Tetragonal CaBGeO from first principles

This crystal was modelled from CaBSnN (P4/nmm; itself made from LaNiBN by substitution) by replacing Sn by Ge, then replacing N by O.

The geometry is from PBEsol (VASP, 520 eV cutoff) under symmetry constraints.

Computing times, on virtual CPUs of a shared server
Method | k-points | One run
PBEsol (VASP) | 10×10×5 | 2.4 min on 2 CPUs
One run is the wall time to compute the 8-atom cell from scratch, at fixed geometry with those k-points, plus any analysis of its bands, orbitals and charges, which differs between methods.

A machine-learned potential finds that this structure, once disturbed, distorts and gains at least 63 meV per atom. The density of states is a broadened average over interpolated bands, and can be 20% or more from the value at the Fermi level itself. In a related crystal, the density of states at E_F still moved on a denser k-mesh.

The crystal is tetragonal (P4/nmm). Its primitive cell in fractional coordinates:
a, b, c = 3.959, 3.959, 7.089 Å; α, β, γ = 90°, 90°, 90°
B 0.5 0 0.6548
B 0 0.5 0.3452
O 0 0.5 0.1418
O 0.5 0 0.8582
Ca 0.5 0 0.1705
Ca 0 0.5 0.8295
Ge 0.5 0.5 0.5
Ge 0 0 0.5

Property | PBEsol
Formation energy (eV/atom) | −1.112
Volume per atom (Å³) | 13.89
Density of states at E_F (states/eV per atom) | 0.18

It has no band gap in PBEsol. The machine-learned potential MACE-MPA-0 has no result, as it relaxes the crystal to another structure.